Relaxed structures: Si2GeSn

A uniaxial stress strained Si2GeSn along [001]. Positive strain is tensile. The atoms and the rest of the lattice relaxed, so that the only stress is the imposed one.

Si2GeSn (P-4m2), -1% uniaxial strain along [001], relaxed in r2SCAN (VASP):
{"group": "P-4m2", "cell": {"a": 4.093, "c": 5.743}, "sites": [["Ge", "1b", 0.5, 0.5, 0], ["Si", "2g", 0, 0.5, 0.2314], ["Sn", "1d", 0, 0, 0.5]]}

Si2GeSn (P-4m2), -1% uniaxial strain along [001], relaxed in PBEsol (GPAW):
{"group": "P-4m2", "cell": {"a": 4.093, "c": 5.73}, "sites": [["Ge", "1b", 0.5, 0.5, 0], ["Si", "2g", 0, 0.5, 0.2319], ["Sn", "1d", 0, 0, 0.5]]}

Si2GeSn (P-4m2), -1% uniaxial strain along [001], relaxed in LDA (VASP):
{"group": "P-4m2", "cell": {"a": 4.061, "c": 5.69}, "sites": [["Ge", "1b", 0.5, 0.5, 0], ["Si", "2g", 0, 0.5, 0.2312], ["Sn", "1d", 0, 0, 0.5]]}

Si2GeSn (P-4m2), -2% uniaxial strain along [001], relaxed in r2SCAN (VASP):
{"group": "P-4m2", "cell": {"a": 4.105, "c": 5.685}, "sites": [["Ge", "1b", 0.5, 0.5, 0], ["Si", "2g", 0, 0.5, 0.2313], ["Sn", "1d", 0, 0, 0.5]]}

Si2GeSn (P-4m2), -2% uniaxial strain along [001], relaxed in PBEsol (GPAW):
{"group": "P-4m2", "cell": {"a": 4.106, "c": 5.672}, "sites": [["Ge", "1b", 0.5, 0.5, 0], ["Si", "2g", 0, 0.5, 0.2318], ["Sn", "1d", 0, 0, 0.5]]}

Si2GeSn (P-4m2), -2% uniaxial strain along [001], relaxed in LDA (VASP):
{"group": "P-4m2", "cell": {"a": 4.074, "c": 5.633}, "sites": [["Ge", "1b", 0.5, 0.5, 0], ["Si", "2g", 0, 0.5, 0.231], ["Sn", "1d", 0, 0, 0.5]]}

Si2GeSn (P-4m2), -3% uniaxial strain along [001], relaxed in r2SCAN (VASP):
{"group": "P-4m2", "cell": {"a": 4.118, "c": 5.627}, "sites": [["Ge", "1b", 0.5, 0.5, 0], ["Si", "2g", 0, 0.5, 0.2312], ["Sn", "1d", 0, 0, 0.5]]}

Si2GeSn (P-4m2), -3% uniaxial strain along [001], relaxed in PBEsol (GPAW):
{"group": "P-4m2", "cell": {"a": 4.119, "c": 5.614}, "sites": [["Ge", "1b", 0.5, 0.5, 0], ["Si", "2g", 0, 0.5, 0.2316], ["Sn", "1d", 0, 0, 0.5]]}

Si2GeSn (P-4m2), -3% uniaxial strain along [001], relaxed in LDA (VASP):
{"group": "P-4m2", "cell": {"a": 4.088, "c": 5.575}, "sites": [["Ge", "1b", 0.5, 0.5, 0], ["Si", "2g", 0, 0.5, 0.2309], ["Sn", "1d", 0, 0, 0.5]]}

Si2GeSn (P-4m2), -3% uniaxial strain along [001], other dimensions held, relaxed in r2SCAN (VASP):
{"group": "P-4m2", "cell": {"a": 4.083, "c": 5.627}, "sites": [["Ge", "1b", 0.5, 0.5, 0], ["Si", "2g", 0, 0.5, 0.231], ["Sn", "1d", 0, 0, 0.5]]}

Si2GeSn (P-4m2), -3% uniaxial strain along [001], other dimensions held, relaxed in PBEsol (GPAW):
{"group": "P-4m2", "cell": {"a": 4.08, "c": 5.614}, "sites": [["Ge", "1b", 0.5, 0.5, 0], ["Si", "2g", 0, 0.5, 0.2314], ["Sn", "1d", 0, 0, 0.5]]}

Si2GeSn (P-4m2), -3% uniaxial strain along [001], other dimensions held, relaxed in LDA (VASP):
{"group": "P-4m2", "cell": {"a": 4.048, "c": 5.575}, "sites": [["Ge", "1b", 0.5, 0.5, 0], ["Si", "2g", 0, 0.5, 0.2306], ["Sn", "1d", 0, 0, 0.5]]}
